Relaxed structures from a DFT study of W on Ba's site in BaTiO3 (P4mm)

They can include metastable forms and reference structures, such as a clean host or a free molecule. Learned potentials proposed many of the starting structures, and made any amorphous part.

A periodic cell (Ba11O36Ti12W, charge +4), relaxed in r2SCAN:
60
Lattice="-3.972 -7.944 -4.1134 3.972 -7.944 4.1134 -7.944 3.972 4.1134" pbc="T T T"
Ti -5.829 -5.991 -2.157
O -5.968 -7.933 -2.025
O -3.963 -9.991 -1.892
Ti -1.984 -6.078 -1.863
O -3.997 -5.887 -1.88
Ti -2.029 -9.853 -1.8
O -1.955 -7.963 -1.779
Ba -3.957 -11.944 0.017
O -1.966 -9.983 0.049
O -5.979 -9.858 0.003
Ba -3.988 -7.899 0.029
O -1.935 -5.93 0.025
Ba -7.998 -3.975 -0.017
Ba -3.955 -3.963 0.015
O -5.97 -1.95 0.038
Ba 0.047 -7.935 0.051
O -6.009 -5.958 0.131
O -10.611 -5.297 0.059
O -1.933 -2.078 0.122
O -1.963 -13.788 0.163
Ti -5.929 -9.771 1.782
Ti -6.059 -5.912 1.93
Ti -5.908 -2.02 1.916
Ti -1.849 -1.912 1.925
O -1.995 -7.973 2.047
O -9.878 -7.933 2.033
Ti -2.034 -5.954 2.022
O -8 -5.947 2.035
O -8.073 -1.996 1.968
O -4.054 -1.974 2.047
O -1.987 -11.839 2.148
O -7.85 -10.045 2.099
O -4.077 -9.956 2.132
Ti -1.915 -9.944 2.112
O 0.056 -9.861 2.125
O -6.004 -7.939 2.135
O 0.133 -6.057 2.116
O -3.942 -5.966 2.063
O -1.94 -4.051 2.112
O -6.011 -3.957 2.057
O -6.025 -0.007 2.116
O -4.111 2.007 2.147
Ba -3.99 -3.958 3.934
Ba -4.01 0.015 4.049
Ba -7.912 -7.992 4.137
Ba -4.003 -7.966 4.053
Ba 0.152 -7.957 4.081
O -1.959 -6.057 4.088
Ba -7.908 0.023 4.129
O -6.636 -10.608 4.216
O -5.948 -5.874 4.288
O -5.928 -2.052 4.265
Ti -1.943 -6.13 5.894
O -5.922 -7.932 6.141
Ti -5.909 -6.088 6.118
O -2.156 -3.977 6.053
Ti -5.947 -1.872 6.111
O -3.907 -5.839 6.18
O -5.361 -3.954 6.767
W -3.519 -3.967 7.333

A periodic cell (Ba11O36Ti12W, charge +2, atomic moments summing to 1.8 μB), relaxed in r2SCAN:
60
Lattice="-3.972 -7.944 -4.1134 3.972 -7.944 4.1134 -7.944 3.972 4.1134" pbc="T T T"
Ti -5.87 -6.026 -2.16
O -7.987 -5.917 -1.969
O -3.958 -5.921 -1.99
O -1.967 -3.939 -1.967
O -5.968 -7.902 -1.883
O -1.955 -7.925 -1.948
O -3.936 -9.935 -1.825
Ba -0.043 -11.967 -0.032
Ba -3.981 -7.932 0.015
Ba -7.984 -3.979 -0.018
Ba -3.988 -3.988 0.003
O -2.019 -13.935 0.148
O -1.984 -5.964 0.12
O -5.951 -5.948 0.138
O -5.976 -1.978 0.106
O -1.505 -1.581 0.076
O -6.032 -9.965 0.187
O -1.958 -9.925 0.164
Ti -10.04 -5.847 1.937
Ti -9.98 -2.037 1.938
Ti -6.006 -1.997 1.935
Ti -1.91 -1.913 1.947
Ti -1.992 -9.984 1.979
Ti -5.935 -9.893 2.02
Ti -2.032 -6.001 1.951
Ti -6.054 -5.926 1.959
O -1.934 -3.88 2.005
O -3.868 -1.949 1.975
O -1.978 -11.889 2.124
O -4.033 -9.984 2.111
O -9.874 -7.981 2.094
O -6.047 -8.006 2.119
O -1.986 -7.929 2.127
O -3.947 -5.963 2.112
O 0.054 -5.994 2.088
O -7.959 -5.942 2.053
O -5.948 -3.966 2.1
O -7.902 -1.977 2.119
O -5.964 0.023 2.1
O 0.036 -9.914 2.153
Ba -3.949 -3.949 3.957
Ba 0.04 -7.957 4.081
Ba -3.972 -7.942 4.075
Ba -7.952 -3.958 4.088
Ba 0.008 -3.974 4.085
Ba -7.952 -0.005 4.087
Ba -3.99 0.013 4.082
O -6.001 -5.983 4.18
O -1.946 -5.918 4.211
O -5.876 -1.995 4.24
O -6.188 2.105 4.223
O -5.915 -9.902 4.258
Ti -6.047 -6.059 5.992
Ti -1.887 -6.027 6.044
Ti -6.025 -1.912 6.078
O -3.986 -5.887 6.173
O -5.824 -4.012 6.266
O -2.234 -4.038 6.4
O -4.012 -2.327 6.525
W -4.102 -4.239 7.266

A periodic cell (Ba11O36Ti12W, charge +3, atomic moments summing to 0.9 μB), relaxed in r2SCAN:
60
Lattice="-3.972 -7.944 -4.1134 3.972 -7.944 4.1134 -7.944 3.972 4.1134" pbc="T T T"
Ti -5.826 -6.009 -2.191
O -5.972 -7.936 -1.988
O -8.016 -5.952 -1.972
O -3.963 -5.917 -1.991
O -4.003 -9.998 -1.834
Ti -2.009 -9.806 -1.832
O -1.937 -7.909 -1.825
Ba -3.971 -11.915 0.006
O -1.959 -9.946 0.026
Ba -3.986 -7.897 -0.007
Ba -7.987 -4.003 -0.027
Ba -3.937 -3.974 -0.026
O -5.976 -1.97 0.027
O -2.023 -13.848 0.126
O -5.975 -5.964 0.11
O -1.954 -5.93 0.116
O -1.855 -1.989 0.112
O -6.046 -9.903 0.163
O -10.712 -5.19 0.167
Ti -5.958 -5.925 1.922
Ti -1.966 -5.945 1.934
Ti -9.905 -2.054 1.944
Ti -5.942 -2.019 1.904
Ti -1.863 -1.922 1.93
Ti -5.915 -9.831 1.97
O -9.888 -7.971 2.049
O -8.069 -5.948 1.986
O -4.026 -1.98 2.034
O -1.98 -11.867 2.109
O -4.003 -9.948 2.08
Ti -2.001 -9.935 2.084
O 0.036 -9.897 2.102
O -6.051 -7.967 2.123
O -1.997 -7.995 2.064
O -4.021 -5.986 2.079
O 0.073 -6.038 2.091
O -5.993 -3.972 2.05
O -1.964 -4.026 2.104
O -7.919 -1.975 2.099
O -9.884 0.027 2.087
O -5.989 0.026 2.124
O -7.88 -10.251 2.402
Ba -3.97 -3.956 3.909
Ba -7.943 -7.99 4.108
Ba -4.004 -7.953 4.069
Ba 0.125 -7.99 4.075
O -1.927 -6.038 4.097
Ba -7.899 -3.936 4.117
Ba -7.912 0.022 4.103
Ba -3.976 -0.005 4.065
O -5.93 -10.006 4.238
O -5.985 -5.924 4.219
O -5.863 -2.047 4.306
Ti -1.864 -6.093 5.872
Ti -6.041 -6.057 6.046
Ti -5.988 -1.911 6.131
O -3.925 -5.865 6.155
O -2.11 -4.027 6.163
O -5.635 -4.052 6.472
W -3.75 -4.228 7.207

A periodic cell (Ba11O36Ti12W, charge +4), relaxed in r2SCAN:
60
Lattice="-3.972 -7.944 -4.1134 3.972 -7.944 4.1134 -7.944 3.972 4.1134" pbc="T T T"
Ti -5.794 -6.02 -2.152
O -5.972 -7.863 -1.925
O -3.939 -5.859 -1.852
O -3.897 -9.892 -1.762
Ti -2.016 -9.864 -1.838
O -1.9 -7.942 -1.829
Ti -1.968 -6.048 -1.776
Ba -3.912 -11.953 -0.004
O -5.947 -9.883 -0.009
O -1.889 -5.917 0.043
Ba -8.049 -3.982 0.003
Ba -3.938 -3.942 0.017
O -5.942 -1.95 0.019
O -1.905 -9.949 0.088
Ba -3.978 -7.888 0.071
O -5.966 -5.914 0.137
O -1.299 -1.564 0.14
O -1.952 -13.819 0.157
Ti -6.059 -9.847 1.782
O -7.871 -9.692 1.928
Ti -6.035 -5.925 1.944
O -8.044 -1.966 1.946
Ti -5.869 -2.003 1.887
O -1.884 -3.802 1.989
O -3.963 -1.94 1.969
Ti -1.787 -1.931 2.045
O -5.94 0.028 2.044
O -4.056 -13.799 2.114
O -1.929 -11.829 2.14
O -3.988 -9.984 2.123
Ti -2.06 -10.014 2.073
O -5.882 -7.964 2.146
O -9.921 -7.883 2.054
O -1.942 -7.892 2.066
O -7.938 -5.961 2.051
Ti -1.973 -6.047 2.068
O 0.14 -6.011 2.082
O -3.848 -5.906 2.061
O -5.967 -3.928 2.055
O 0.198 -9.824 2.155
Ba -3.959 -3.938 3.948
Ba -4.012 0.085 4.024
Ba -7.925 -8.017 4.109
Ba -3.947 -7.955 4.064
Ba 0.212 -7.947 4.064
O -1.903 -5.956 4.071
Ba -7.861 -3.971 4.148
Ba -7.87 -0.021 4.094
O -7.189 -10.965 4.222
O -5.923 -5.922 4.154
O -5.925 -1.991 4.195
O -6.428 2.308 4.167
Ti -1.881 -6.065 5.916
Ti -5.937 -6.083 5.956
Ti -5.901 -1.867 6.045
O -5.921 -7.936 6.137
O -3.898 -5.966 6.121
O -2.315 -3.986 6.193
O -5.346 -3.893 6.432
W -3.803 -4.47 7.541

A periodic cell (Ba11O36Ti12W, charge +3, atomic moments summing to 1 μB), relaxed in r2SCAN:
60
Lattice="-3.972 -7.944 -4.1134 3.972 -7.944 4.1134 -7.944 3.972 4.1134" pbc="T T T"
O -4.385 -7.929 -3.435
Ti -2.122 -9.826 -2.187
Ti -2.122 -6.004 -2.19
Ti -5.946 -5.672 -2.142
O -1.973 -11.913 -2.005
O -1.968 -3.946 -2.021
O -3.997 -9.996 -1.895
O -1.966 -7.917 -1.941
O -7.923 -6.008 -1.949
O -4.016 -5.826 -1.92
Ba -3.989 -7.916 -0.061
Ba -4.027 -3.954 0.008
Ba -8.02 -3.938 0.025
O -5.986 -6.024 0.055
O -1.999 -5.958 0.125
O -9.954 -5.942 0.132
O -2.046 -2.109 0.096
O -5.949 -1.928 0.13
O -2.091 -13.755 0.174
O -5.991 -9.882 0.164
O -2.01 -9.893 0.159
Ti -2.066 -6.013 1.932
Ti -6.045 -5.938 1.924
Ti -1.971 -2.203 1.896
Ti 1.879 -10.03 1.987
Ti -5.91 -9.831 1.995
Ti -2.013 -9.825 1.967
Ti 1.855 -5.834 1.996
Ti -6.058 -1.971 1.954
O -4.01 -9.904 2.138
O -0.009 -9.887 2.108
O -6.01 -7.934 2.129
O -2 -7.928 2.137
O -3.969 -5.975 2.092
O -0.004 -5.974 2.12
O -7.92 -5.921 2.098
O -2.011 -4.007 2.118
O -5.921 -3.942 2.065
O -7.916 -1.971 2.096
O -3.814 -1.812 2.134
O -5.998 0.045 2.142
O -2.04 -11.83 2.155
O -6.125 -11.886 2.283
O -7.973 -10.084 2.278
O 2.145 -7.926 2.255
Ba -4.016 -3.954 3.962
Ba -7.978 -7.914 4.058
Ba -4.001 -7.901 4.119
Ba 0.048 -7.932 4.11
Ba -7.942 -3.954 4.079
Ba -0.056 -3.938 4.123
Ba -7.96 0.004 4.064
O -5.98 -9.889 4.245
Ba -4.051 -0.004 4.163
O -5.956 -5.92 4.265
O -2.006 -5.919 4.31
O -5.953 -1.996 4.27
Ti -1.914 -6.023 6.128
O -3.992 -5.766 6.37
W -4.028 -3.957 7.232

A periodic cell (Ba25O78Ti26W, charge +4), relaxed in r2SCAN:
130
Lattice="11.9159 3.972 0 0 11.9159 -4.1134 3.972 0 12.3402" pbc="T T T"
Ti 10.018 13.982 -2.164
O 1.95 7.967 -2.082
O 3.851 9.922 -2.088
Ti 5.972 9.932 -2.14
Ti 9.923 10.018 -2.147
O 5.963 7.914 -1.986
O 7.936 9.896 -2.016
O 11.924 9.911 -2.004
O 5.917 11.89 -2.005
O 9.92 11.865 -1.985
O 7.902 13.887 -2.014
O 11.873 13.837 -1.866
Ti 1.924 10.019 -1.829
O 1.961 11.897 -1.756
Ba 3.985 3.97 0.013
Ba 8 3.977 0.008
Ba 3.973 7.92 -0.009
Ba 7.954 7.92 -0.033
Ba 11.929 7.89 -0.002
Ba 4.014 11.9 0.021
Ba 7.95 11.904 -0.033
Ba 11.879 11.878 0.035
O 1.291 1.304 0.121
O 5.947 1.981 0.112
O 5.955 5.925 0.097
O 1.97 5.972 0.109
O 9.966 6.02 0.137
O 1.968 9.886 0.062
O 5.932 9.914 0.078
O 9.938 9.887 0.096
O 9.905 13.903 0.139
Ti 1.989 5.87 1.946
Ti 6.002 5.931 1.946
Ti 10.006 5.919 1.939
Ti 5.997 9.864 1.923
Ti 9.948 9.869 1.94
O 3.801 1.961 2
Ti 6.033 1.987 1.961
O 1.931 3.932 2.022
Ti 9.901 13.866 1.962
O 5.918 3.948 2.106
O 9.901 3.959 2.125
O 3.923 5.941 2.102
O 7.904 5.94 2.1
O 5.941 7.929 2.068
O 1.965 7.978 2.134
O 9.911 7.962 2.126
Ti 1.97 9.847 2.053
O 3.937 9.926 2.08
O 7.922 9.925 2.068
O 11.892 9.929 2.119
O 5.96 11.936 2.081
O 9.914 11.931 2.113
O 11.926 13.914 2.126
Ti 1.925 1.902 2.27
O 11.854 5.999 2.254
Ba 3.978 11.902 3.93
Ba 3.955 7.884 4.049
Ba 7.983 11.902 4.049
Ba 3.97 3.951 4.074
Ba 7.942 3.967 4.091
Ba 7.991 7.892 4.05
Ba 11.874 7.961 4.136
O 5.986 9.873 4.117
Ba 11.895 11.895 4.1
O 1.97 2.022 4.172
O 5.932 1.984 4.19
Ba 11.831 3.972 4.19
O 5.947 5.973 4.229
O 13.887 9.915 4.244
O 13.924 13.995 4.236
O 9.903 5.958 4.28
O 9.892 9.946 4.279
O 9.911 13.894 4.284
Ti 6.026 9.779 5.908
Ti 5.968 1.948 6.036
Ti 5.954 5.885 6.062
Ti 9.895 5.96 6.101
Ti 9.978 9.932 6.114
Ti 13.931 9.852 6.087
O 5.827 11.918 6.085
Ti 13.898 13.83 6.117
Ti 9.923 13.902 6.118
O 3.958 2.012 6.193
O 7.93 2.006 6.208
O 5.947 4.006 6.195
O 13.887 4.016 6.17
Ti 13.876 5.894 6.164
O 3.958 5.982 6.228
O 7.924 5.991 6.244
O 11.94 5.99 6.242
O 13.893 7.982 6.244
O 11.898 9.97 6.247
O 4.06 10.099 6.189
O 13.962 12.01 6.205
O 12.003 14.01 6.235
O 9.922 3.998 6.26
O 5.926 7.985 6.254
O 9.903 7.981 6.259
O 7.846 9.997 6.29
O 9.936 11.953 6.266
W 4.417 11.918 7.325
O 5.986 2.042 8.237
Ba 3.944 4.003 8.178
Ba 7.974 4.008 8.172
Ba 11.862 3.97 8.204
Ba 7.945 7.949 8.232
Ba 11.9 7.938 8.229
Ba 3.979 8.001 8.223
Ba 11.915 11.922 8.221
O 13.94 5.862 8.34
O 13.905 9.951 8.344
O 5.268 10.601 8.324
Ba 7.927 11.913 8.275
O 5.945 5.95 8.355
O 9.928 5.97 8.372
O 9.904 9.929 8.362
O 13.925 13.836 8.37
Ti 6.023 2.144 10.019
Ti 9.842 5.945 10.221
Ti 13.894 6.021 10.232
Ti 5.892 6.053 10.181
O 4.083 1.814 10.309
O 12.044 5.826 10.343
O 7.949 5.948 10.34
O 13.97 7.85 10.31
O 7.87 1.938 10.394
O 5.939 3.94 10.362
O 9.901 3.951 10.359
O 14.473 3.975 10.873

A periodic cell (Ba25O78Ti26W, charge +2, atomic moments summing to 1.8 μB), relaxed in r2SCAN:
130
Lattice="11.9159 3.972 0 0 11.9159 -4.1134 3.972 0 12.3402" pbc="T T T"
Ti 5.921 9.93 -2.152
Ti 1.901 10.032 -2.155
Ti 9.916 10.014 -2.175
O 9.984 11.929 -2.109
O 8.093 13.918 -2.135
Ti 10.011 14.055 -2.143
O 0.021 5.942 -2.008
O 1.996 7.911 -2.02
O 5.97 7.92 -2.006
O 3.993 9.927 -2.035
O 7.999 9.909 -2.013
O 6.003 11.91 -2.008
O 2.023 11.927 -1.945
O 11.955 13.882 -1.858
Ba 7.973 11.928 -0.066
Ba 3.97 3.971 -0.011
Ba 7.947 3.972 -0.02
Ba 3.969 7.941 -0.032
Ba 7.949 7.943 -0.033
Ba 11.909 7.913 -0.01
Ba 3.987 11.906 -0.028
Ba 11.919 11.907 -0.011
O 2.025 1.995 0.142
O 5.955 1.975 0.101
O 1.987 5.94 0.101
O 5.973 5.95 0.105
O 9.924 5.895 0.131
O 2.009 9.928 0.125
O 5.971 9.92 0.096
O 9.942 9.941 0.092
O 9.929 13.913 0.099
Ti 1.912 1.956 1.939
Ti 5.912 1.987 1.94
Ti 2 5.923 1.945
Ti 5.992 5.949 1.944
Ti 9.973 5.932 1.936
Ti 1.99 9.888 1.95
Ti 5.979 9.904 1.935
Ti 9.937 9.905 1.932
Ti 9.942 13.893 1.942
O 4.026 1.977 2.109
O 1.995 3.979 2.114
O 5.986 3.962 2.097
O 3.973 5.955 2.1
O 7.941 5.956 2.108
O 11.927 5.995 2.139
O 5.969 7.946 2.102
O 1.987 7.951 2.101
O 9.935 7.953 2.085
O 3.986 9.925 2.105
O 7.952 9.932 2.087
O 11.914 9.928 2.105
O 5.975 11.929 2.08
O 9.924 11.936 2.102
O 11.909 13.913 2.102
O 9.943 4.009 2.228
Ba 3.98 11.909 3.969
Ba 3.977 3.959 4.067
Ba 7.95 3.977 4.092
Ba 11.931 3.997 4.13
Ba 3.989 7.915 4.061
Ba 7.975 7.927 4.065
Ba 11.921 7.95 4.097
Ba 7.963 11.915 4.054
Ba 11.896 11.884 4.052
O 1.992 1.998 4.242
O 6.005 1.99 4.201
O 5.96 5.958 4.24
O 9.918 9.934 4.243
O 5.978 9.953 4.225
O 13.88 13.884 4.206
O 9.938 5.984 4.262
O 13.91 9.946 4.25
O 9.933 13.9 4.257
Ti 5.977 1.952 6.035
Ti 13.806 13.798 6.016
Ti 5.979 5.904 6.076
Ti 13.906 5.927 6.07
Ti 9.928 5.958 6.091
Ti 6.057 9.845 6.053
Ti 9.994 9.927 6.083
Ti 13.948 9.865 6.088
Ti 9.904 13.883 6.089
O 3.992 2.002 6.198
O 7.937 2.002 6.235
O 5.959 3.985 6.229
O 9.929 3.988 6.235
O 13.903 3.991 6.223
O 3.97 5.971 6.234
O 7.933 5.976 6.233
O 11.925 5.981 6.248
O 5.94 7.975 6.233
O 9.909 7.976 6.248
O 13.908 7.97 6.23
O 11.907 9.948 6.225
O 3.962 10.005 6.207
O 7.905 9.993 6.246
O 9.939 11.931 6.236
O 13.914 11.959 6.275
O 11.945 13.921 6.261
O 5.677 11.832 6.447
W 3.81 11.671 7.263
Ba 3.986 3.977 8.19
Ba 7.928 3.962 8.203
Ba 11.893 3.981 8.187
Ba 11.905 7.95 8.206
Ba 3.982 7.959 8.207
Ba 7.935 7.951 8.221
Ba 7.908 11.9 8.229
Ba 11.895 11.904 8.229
O 9.943 9.936 8.345
O 13.913 9.915 8.327
O 14.361 14.321 8.299
O 5.896 1.911 8.428
O 5.962 5.946 8.353
O 13.957 5.948 8.363
O 9.916 5.954 8.353
O 5.807 9.994 8.359
Ti 9.86 5.946 10.193
Ti 5.904 6.035 10.197
Ti 13.826 6.033 10.192
O 7.902 1.905 10.346
Ti 5.98 2.013 10.258
O 9.912 3.944 10.345
O 7.95 5.919 10.341
O 11.954 5.91 10.325
O 13.98 7.882 10.342
O 5.879 3.865 10.353
O 14.023 3.944 10.369
O 3.931 1.646 10.616

A periodic cell (Ba25O78Ti26W, charge +3, atomic moments summing to 0.9 μB), relaxed in r2SCAN:
130
Lattice="11.9159 3.972 0 0 11.9159 -4.1134 3.972 0 12.3402" pbc="T T T"
O 5.956 13.889 -4.017
Ti 5.994 9.932 -2.153
Ti 9.998 13.987 -2.169
O 1.949 7.972 -2.096
O 3.842 9.931 -2.116
Ti 9.951 10.005 -2.148
O 5.955 7.917 -1.993
O 7.944 9.887 -2.014
O 11.927 9.92 -2.008
O 5.953 11.883 -2.014
O 9.932 11.868 -2.008
O 7.945 13.886 -2.036
Ti 1.916 10.062 -1.851
O 2.001 11.949 -1.817
O 11.872 13.849 -1.832
Ba 3.976 3.967 0.004
Ba 7.983 3.953 0.001
Ba 3.969 7.942 -0.022
Ba 7.955 7.928 -0.033
Ba 11.932 7.906 -0.002
O 1.985 9.921 0.04
Ba 4.01 11.936 -0.006
Ba 7.957 11.922 -0.04
Ba 11.888 11.898 0.028
O 1.989 1.876 0.123
O 5.966 5.937 0.086
O 1.98 5.979 0.088
O 9.914 5.973 0.117
O 5.935 9.921 0.064
O 9.94 9.908 0.086
O 9.902 13.914 0.145
Ti 1.961 1.939 1.943
Ti 5.973 1.989 1.941
Ti 1.999 5.915 1.931
Ti 6.004 5.941 1.927
Ti 10.014 5.908 1.91
Ti 5.986 9.884 1.91
Ti 9.939 9.887 1.929
Ti 1.968 9.905 2.034
Ti 9.91 13.896 1.963
O 3.974 1.975 2.101
O 1.982 3.978 2.071
O 5.955 3.966 2.091
O 9.909 3.972 2.14
O 7.921 5.946 2.095
O 3.952 5.965 2.089
O 11.914 5.987 2.138
O 5.958 7.942 2.059
O 1.979 7.983 2.102
O 9.935 7.954 2.099
O 3.963 9.928 2.079
O 7.942 9.924 2.058
O 11.912 9.93 2.103
O 5.978 11.934 2.085
O 9.925 11.929 2.107
O 11.94 13.916 2.1
Ba 3.987 11.922 3.914
Ba 3.968 7.898 4.039
Ba 8.009 7.887 4.031
Ba 7.98 11.921 4.044
Ba 3.978 3.956 4.053
Ba 7.947 3.971 4.079
Ba 11.872 4.013 4.145
Ba 11.92 7.947 4.083
O 6.012 9.877 4.106
Ba 11.897 11.882 4.059
O 5.98 1.995 4.223
O 5.954 5.981 4.244
O 13.908 9.928 4.247
O 13.902 13.941 4.199
O 1.979 2.025 4.253
O 9.939 5.963 4.268
O 9.913 9.935 4.257
O 9.942 13.898 4.256
Ti 6.095 9.807 5.889
Ti 5.968 1.959 6.052
Ti 5.973 5.891 6.073
Ti 13.898 5.941 6.06
Ti 9.925 5.963 6.098
Ti 10.013 9.921 6.094
Ti 13.953 9.866 6.082
Ti 13.814 13.81 6.061
Ti 9.907 13.891 6.087
O 3.986 2.009 6.204
O 5.961 4.004 6.219
O 13.901 3.976 6.189
O 3.969 5.982 6.238
O 7.933 5.992 6.236
O 9.925 7.971 6.246
O 4.021 10.034 6.155
O 11.916 9.953 6.231
O 5.856 11.858 6.173
O 9.946 11.939 6.244
O 13.938 11.967 6.217
O 11.971 13.957 6.221
O 7.939 2.01 6.251
O 9.93 3.995 6.255
O 11.933 5.982 6.259
O 5.934 8.01 6.274
O 13.908 7.966 6.254
O 7.895 9.971 6.265
W 4.215 11.665 7.21
Ba 3.973 3.983 8.192
Ba 7.95 3.991 8.193
Ba 11.889 3.993 8.188
Ba 7.974 7.937 8.229
Ba 11.929 7.931 8.224
Ba 3.974 7.987 8.222
Ba 7.933 11.906 8.248
Ba 11.927 11.918 8.232
O 9.933 9.92 8.346
O 13.916 9.935 8.346
O 14.011 13.908 8.342
O 5.921 1.985 8.38
O 13.994 5.866 8.424
O 5.957 5.957 8.354
O 9.923 5.966 8.37
O 5.212 10.662 8.381
Ti 6.033 2.084 10.202
Ti 9.862 5.943 10.217
Ti 5.914 6.066 10.183
O 7.93 1.947 10.339
O 9.917 3.951 10.347
O 7.939 5.942 10.342
O 11.993 5.864 10.34
Ti 13.864 5.992 10.255
O 13.995 7.846 10.339
O 5.908 3.912 10.354
O 4.056 1.639 10.62
O 14.245 3.885 10.609

A periodic cell (Ba25O78Ti26W, charge +4), relaxed in r2SCAN:
130
Lattice="11.9159 3.972 0 0 11.9159 -4.1134 3.972 0 12.3402" pbc="T T T"
O 5.944 13.871 -4.022
Ti 9.913 9.984 -2.158
O 3.899 9.9 -2.063
Ti 5.958 9.923 -2.145
O 9.956 11.942 -2.074
O 7.967 13.883 -2.109
O 1.968 7.926 -2.032
O 5.987 7.919 -2.002
O 7.953 9.939 -2.015
O 11.926 9.882 -1.999
O 5.932 11.901 -2.006
Ti 1.954 9.978 -1.875
Ti 10.082 13.967 -1.939
O 1.987 11.883 -1.822
O 11.922 13.85 -1.734
Ba 3.994 3.959 0.007
Ba 8.033 3.955 -0.011
Ba 3.993 7.897 -0.011
Ba 7.947 7.909 -0.037
Ba 11.923 7.872 -0.009
Ba 11.912 11.841 0.048
Ba 4.018 11.887 0.035
Ba 7.951 11.895 -0.032
O 1.975 5.935 0.111
O 5.98 5.904 0.093
O 9.945 5.975 0.1
O 2.012 9.891 0.078
O 5.94 9.907 0.082
O 9.941 9.904 0.08
O 9.907 13.897 0.064
O 0.659 0.89 0.151
Ti 6.041 1.968 1.936
Ti 6.03 5.909 1.941
Ti 10.032 5.889 1.93
Ti 9.953 9.839 1.93
Ti 6.005 9.858 1.929
O 3.821 1.959 1.999
O 1.937 3.911 2.03
Ti 2.007 5.846 1.954
Ti 1.999 9.82 2.007
Ti 9.906 13.853 1.991
O 5.943 3.931 2.098
O 3.928 5.917 2.102
O 7.916 5.927 2.097
O 5.946 7.92 2.073
O 9.911 7.948 2.101
O 1.971 7.953 2.109
O 3.948 9.914 2.096
O 7.929 9.909 2.065
O 11.887 9.909 2.118
O 5.974 11.923 2.075
O 9.915 11.936 2.099
O 11.915 13.895 2.097
O 9.912 3.977 2.208
O 11.871 6.025 2.278
Ti 1.947 1.912 2.382
Ba 3.987 7.867 4.043
Ba 7.992 7.882 4.049
Ba 3.991 11.877 3.996
Ba 7.968 11.88 4.044
Ba 3.997 3.945 4.094
Ba 7.943 3.961 4.104
O 6.001 9.881 4.137
Ba 11.875 11.869 4.076
O 2.002 2.012 4.186
O 5.963 1.976 4.183
Ba 11.88 3.986 4.232
O 5.964 5.948 4.222
Ba 11.877 7.956 4.158
O 13.89 9.906 4.224
O 13.899 13.912 4.162
O 9.912 5.959 4.295
O 9.895 9.928 4.261
O 9.905 13.874 4.266
Ti 6.047 9.787 5.937
Ti 5.947 1.933 6.035
Ti 13.875 13.783 5.98
Ti 5.971 5.884 6.057
Ti 9.887 5.945 6.116
Ti 13.928 9.843 6.063
Ti 9.972 9.919 6.105
Ti 9.798 13.862 6.125
O 3.989 1.994 6.202
O 7.958 1.995 6.202
O 5.957 3.992 6.204
O 13.896 4.016 6.198
O 3.962 5.979 6.205
O 11.943 5.984 6.244
O 5.987 7.949 6.231
O 13.905 7.973 6.236
O 4.032 9.864 6.154
O 11.893 9.942 6.237
O 13.916 11.958 6.24
O 9.93 3.973 6.254
Ti 13.871 5.883 6.305
O 7.931 5.958 6.251
O 9.894 7.973 6.267
O 7.87 10.003 6.274
O 5.605 11.85 6.255
O 9.951 11.934 6.256
O 12.064 13.988 6.277
W 4.085 11.346 7.582
Ba 11.847 3.942 8.221
Ba 3.964 4.005 8.166
Ba 7.94 3.971 8.197
Ba 3.992 7.88 8.228
Ba 7.935 7.93 8.242
Ba 11.888 7.937 8.236
Ba 11.911 11.901 8.205
O 5.989 1.969 8.251
O 13.914 5.905 8.271
O 13.9 9.923 8.35
Ba 7.849 11.877 8.277
O 5.959 5.923 8.378
O 9.929 5.946 8.367
O 9.907 9.941 8.354
O 5.447 10.2 8.355
O 14.55 14.276 8.397
Ti 5.862 2.029 10.027
O 4.007 2.148 10.158
Ti 9.867 5.921 10.215
Ti 5.913 5.984 10.214
Ti 13.927 6.043 10.242
O 9.905 3.93 10.348
O 12.047 5.822 10.312
O 7.971 5.944 10.346
O 13.886 7.903 10.312
O 7.869 1.87 10.399
O 6.01 3.885 10.395
O 14.47 3.957 10.535

A periodic cell (Ba11O36Ti12W, charge +4), relaxed in r2SCAN:
60
Lattice="-3.972 -7.944 -4.1134 3.972 -7.944 4.1134 -7.944 3.972 4.1134" pbc="T T T"
O -1.959 -11.982 -1.987
O -1.947 -7.954 -2.015
O -1.952 -3.93 -1.996
O -3.917 -9.969 -1.892
Ti -5.766 -5.978 -1.839
O -3.899 -5.921 -1.818
O -5.955 -7.965 -1.733
Ba -0.058 -12.019 -0.043
Ba -7.989 -3.999 -0.011
Ba -3.946 -3.937 0.028
Ba -3.903 -7.972 0.062
O -9.95 -6.037 0.129
O -1.915 -5.978 0.122
O -5.933 -5.94 0.058
O -5.944 -2.026 0.074
O -1.511 -1.423 0.086
O -1.198 -14.718 0.224
O -5.963 -10.061 0.199
O -1.946 -9.962 0.161
Ti -10.026 -5.891 1.926
Ti -2.014 -5.875 1.927
Ti -9.957 -2.077 1.927
Ti -6.047 -2.007 1.91
O -1.954 -12.073 2.01
Ti -5.91 -9.876 2.027
Ti -1.953 -9.894 1.986
Ti -6.032 -5.931 2.019
O -1.921 -3.982 2.003
O -3.823 -1.954 1.974
Ti -1.911 -1.802 2.005
O -4.035 -10.057 2.14
O 0.053 -9.927 2.14
O -6.006 -8.017 2.076
O -1.975 -8.029 2.137
O -7.887 -5.979 2.077
O -3.935 -5.982 2.077
O 0.077 -6.026 2.15
O -5.948 -3.984 2.08
O -7.917 -1.987 2.056
O -6.007 0.038 2.054
O -6.494 -11.901 2.637
Ba -3.926 -3.949 3.907
Ba -3.939 -7.943 4.057
Ba 0.001 -7.917 4.121
O -5.975 -6.015 4.115
Ba -7.985 -3.983 4.064
Ba 0.015 -3.98 4.091
O -5.977 -1.937 4.063
Ba -3.978 -0.001 4.1
Ba -8.002 0.087 4.052
O -5.979 -9.852 4.254
O -2.021 -5.841 4.314
Ti -6.065 -1.851 5.848
Ti -6.043 -6.116 5.934
Ti -1.921 -6.039 6.133
O -5.856 -3.963 6.108
O -0.052 -5.93 6.194
O -4.118 -2.227 6.24
O -4.101 -5.75 6.288
W -4.389 -3.977 7.277
